Relaxed structures: Al2NP

Films of Al2NP with (11-20) faces were cut to different thicknesses. Each has the bulk's composition, and bare surfaces. Indices refer to the conventional cell of the ordered crystal (P3m1). The in-plane lattice was held at the bulk's, and all atoms relaxed.

Al2NP (P3m1), relaxed in PBE (GPAW):
{"group": "P3m1", "cell": {"a": 3.493, "c": 5.8}, "sites": [["Al", "1a", 0, 0, 0.0456], ["Al", "1b", "1/3", "2/3", 0.4596], ["N", "1a", 0, 0, 0.3757], ["P", "1b", "1/3", "2/3", 0.869]]}
